Relaxed structures: Mg3Sc3Pd2Au

Films of Mg3Sc3Pd2Au with (10-10) faces were cut to different thicknesses. Each has the bulk's composition, and bare surfaces. Indices refer to the conventional cell of the ordered crystal (P-62m). The in-plane lattice was held at the bulk's, and all atoms relaxed.

Mg3Sc3Pd2Au (P-62m), relaxed in PBEsol:
{"group": "P-62m", "cell": {"a": 7.186, "c": 3.85}, "sites": [["Au", "1a", 0, 0, 0], ["Mg", "3g", 0, 0.7412, 0.5], ["Pd", "2d", "1/3", "2/3", 0.5], ["Sc", "3f", 0, 0.4101, 0]]}

The (10-10) surface of Mg3Sc3Pd2Au (P-62m), 6.2 Å film, relaxed in r2SCAN:
9
Lattice="7.1868 0 0 0 3.9263 0 0 0 18.1058" pbc="T T F"
Sc 1.841 0 6.744
Pd 0.077 1.963 7.127
Mg 4.574 1.963 7.272
Au 3.687 0 9.053
Sc 6.618 0 9.053
Mg 1.865 1.963 9.053
Mg 4.574 1.963 10.834
Pd 0.077 1.963 10.979
Sc 1.841 0 11.362

The (10-10) surface of Mg3Sc3Pd2Au (P-62m), 6.2 Å film, relaxed in PBEsol:
9
Lattice="7.1861 0 0 0 3.8501 0 0 0 18.1058" pbc="T T F"
Sc 1.839 0 6.742
Pd 0.07 1.925 7.135
Mg 4.581 1.925 7.248
Au 3.692 0 9.053
Sc 6.623 0 9.053
Mg 1.857 1.925 9.053
Mg 4.581 1.925 10.858
Pd 0.07 1.925 10.971
Sc 1.839 0 11.364

The (10-10) surface of Mg3Sc3Pd2Au (P-62m), 12.4 Å film, relaxed in r2SCAN:
18
Lattice="7.1868 0 0 0 3.9263 0 0 0 24.3297" pbc="T T F"
Sc 1.769 0 6.753
Pd 0.061 1.963 7.219
Mg 4.579 1.963 7.176
Au 3.642 0 8.862
Sc 6.592 0 9.124
Mg 1.813 1.963 9.186
Mg 4.538 1.963 10.562
Pd 0.01 1.963 11.209
Sc 2.149 0 11.642
Sc 5.743 0 12.687
Pd 3.603 1.963 13.121
Mg 0.944 1.963 13.768
Mg 5.406 1.963 15.144
Sc 2.999 0 15.206
Au 0.048 0 15.467
Pd 3.655 1.963 17.111
Mg 0.986 1.963 17.154
Sc 5.363 0 17.577

The (10-10) surface of Mg3Sc3Pd2Au (P-62m), 12.4 Å film, relaxed in PBEsol:
18
Lattice="7.1861 0 0 0 3.8501 0 0 0 24.3297" pbc="T T F"
Sc 1.77 0 6.763
Mg 4.593 1.925 7.131
Pd 0.057 1.925 7.229
Au 3.653 0 8.841
Sc 6.591 0 9.129
Mg 1.806 1.925 9.197
Mg 4.532 1.925 10.57
Pd 0.006 1.925 11.208
Sc 2.143 0 11.645
Sc 5.736 0 12.685
Pd 3.599 1.925 13.122
Mg 0.939 1.925 13.76
Mg 5.399 1.925 15.133
Sc 2.998 0 15.2
Au 0.06 0 15.488
Pd 3.65 1.925 17.101
Mg 1 1.925 17.198
Sc 5.363 0 17.567

The (10-10) surface of Mg3Sc3Pd2Au (P-62m), 18.7 Å film, relaxed in r2SCAN:
27
Lattice="7.1868 0 0 0 3.9263 0 0 0 30.5537" pbc="T T F"
Sc 1.747 0 6.766
Pd 0.042 1.963 7.227
Mg 4.562 1.963 7.178
Au 3.623 0 8.862
Sc 6.571 0 9.126
Mg 1.801 1.963 9.18
Mg 4.515 1.963 10.567
Pd 7.168 1.963 11.164
Sc 2.147 0 11.621
Sc 5.724 0 12.712
Pd 3.643 1.963 13.153
Mg 0.966 1.963 13.684
Au 0.036 0 15.277
Sc 2.999 0 15.277
Mg 5.371 1.963 15.277
Mg 0.966 1.963 16.869
Pd 3.643 1.963 17.401
Sc 5.724 0 17.842
Sc 2.147 0 18.933
Pd 7.168 1.963 19.39
Mg 4.515 1.963 19.987
Sc 6.571 0 21.428
Mg 1.801 1.963 21.374
Au 3.623 0 21.692
Pd 0.042 1.963 23.327
Mg 4.562 1.963 23.376
Sc 1.747 0 23.787

The (10-10) surface of Mg3Sc3Pd2Au (P-62m), 18.7 Å film, relaxed in PBEsol:
27
Lattice="7.1861 0 0 0 3.8501 0 0 0 30.5537" pbc="T T F"
Sc 1.754 0 6.782
Mg 4.582 1.925 7.139
Pd 0.043 1.925 7.244
Au 3.644 0 8.844
Sc 6.577 0 9.141
Mg 1.803 1.925 9.198
Mg 4.517 1.925 10.581
Pd 7.168 1.925 11.166
Sc 2.151 0 11.632
Sc 5.715 0 12.718
Pd 3.63 1.925 13.157
Mg 0.96 1.925 13.676
Au 0.016 0 15.277
Sc 2.977 0 15.277
Mg 5.339 1.925 15.277
Mg 0.96 1.925 16.877
Pd 3.63 1.925 17.397
Sc 5.715 0 17.836
Sc 2.151 0 18.922
Pd 7.168 1.925 19.388
Mg 4.517 1.925 19.972
Sc 6.577 0 21.413
Mg 1.803 1.925 21.356
Au 3.644 0 21.709
Pd 0.043 1.925 23.309
Mg 4.582 1.925 23.414
Sc 1.754 0 23.771
